Tetragonal Ti5RuAl10 from first principles

The starting structure is that of Ti5Al11 (P4mm), with 1/11 of the Al replaced by Ru in one ordered arrangement.

The geometry is from r2SCAN (VASP, 450 eV cutoff) under symmetry constraints. Values from PBEsol (VASP) and the machine-learned potential MACE-MPA-0 follow a separate relaxation.

Computing times, on virtual CPUs of a shared Intel Xeon server
Method | k-points | One run
r2SCAN (VASP) | 8×8×2 | not given
r2SCAN (GPAW) | 8×8×2 | 4.5 min on 8 CPUs
PBEsol (VASP) | 8×8×2 | not given
LAK (VASP) | 8×8×2 | not given
MACE-MPA-0 | n/a | under 1 s on 1 CPU
One run is the wall time to compute the 16-atom cell from scratch, at fixed geometry with those k-points, plus any analysis of its bands, orbitals and charges, which differs between methods.

The density of states is a broadened average over interpolated bands, and can be 20% or more from the value at the Fermi level itself. The k-mesh alone can make changes of about 3% in the density of states, so its trend here is hardly resolved.

Tetragonal, P4mm (No. 99), with a = 3.894 Å, c = 16.295 Å
Al 2c (0, 1/2, 0.0029), 2c (0, 1/2, 0.4926), 2c (0, 1/2, 0.2569), 2c (0, 1/2, 0.7477), 1a (0, 0, 0.6217), 1b (1/2, 1/2, 0.8757)
Ti 1b (1/2, 1/2, 0.3763), 1a (0, 0, 0.8792), 1a (0, 0, 0.1220), 1b (1/2, 1/2, 0.6150), 1b (1/2, 1/2, 0.1346)
Ru 1a (0, 0, 0.3751)

Property | Method and value
Formation energy (eV/atom) | r2SCAN gives −0.490, PBEsol gives −0.448, MACE-MPA-0 gives −0.438
Bulk modulus (GPa) | MACE-MPA-0 gives 131
Density of states within 0.4 eV of E_F (states/eV per atom) | r2SCAN gives 0.49, PBEsol gives 0.53

At 0 K, MACE-MPA-0 finds no imaginary vibration in a supercell of 64 atoms.